Crystal record: Ag2CuAl (P3m1)

The starting structure is that of Ag (P6_3/mmc), with 1/4 of the Ag replaced by Cu and 1/4 of the Ag replaced by Al in one ordered arrangement.

The geometry is from PBEsol (our DFT code, 420 eV cutoff) under symmetry constraints. Values from the machine-learned potential PET-MAD-S 1.6, r2SCAN (VASP) and LDA (VASP) follow a separate relaxation.

Computing times, on virtual CPUs of a shared Intel Xeon (Granite Rapids) server
Method | k-points | One run
PBEsol (our DFT code) | 16×16×5 | 55 s on 1 CPU
LDA (VASP) | 16×16×5 | not given
r2SCAN (VASP) | 16×16×5 | not given
PET-MAD-S 1.6 | n/a | under 1 s on 1 CPU
One run is the wall time to compute the 4-atom cell from scratch, at fixed geometry with those k-points, plus any analysis of its bands, orbitals and charges, which differs between methods.

The density of states is a broadened average over interpolated bands, and can be 20% or more from the value at the Fermi level itself. The Fermi velocity is from interpolated bands, which at times puts it 10 to 20% too low.

data_Ag2CuAl
_symmetry_space_group_name_H-M 'P3m1'
_symmetry_Int_Tables_number 156
_cell_length_a 2.829
_cell_length_b 2.829
_cell_length_c 8.701
_cell_angle_alpha 90
_cell_angle_beta 90
_cell_angle_gamma 120
loop_
_atom_site_label
_atom_site_fract_x
_atom_site_fract_y
_atom_site_fract_z
Al1 0 0 0.0165
Cu1 0.3333 0.6667 0.238
Ag1 0 0 0.4848
Ag2 0.6667 0.3333 0.7607

Property | PBEsol | PET-MAD-S 1.6 | r2SCAN | LDA
Formation energy (eV/atom) | −0.025 | −0.004 | −0.006 | −0.030
Volume per atom (Å³) | 15.08 | 15.43 | 15.40 | 14.60
Bulk modulus (GPa) | 121 | 100 | n/a | n/a
Density of states at E_F (states/eV per atom) | 0.28 | n/a | 0.25 | 0.27
Shear modulus (GPa) | 38 | 38 | n/a | n/a
Debye temperature from elasticity (K) | 288 | 288 | n/a | n/a
Highest phonon at Γ (cm⁻¹) | 301 | 301 | n/a | n/a
Mean Fermi velocity (10⁵ m/s) | 8.5 | n/a | 9.0 | 8.6

It has no band gap in PBEsol.

At 0 K, PBEsol finds no imaginary vibration at the zone centre.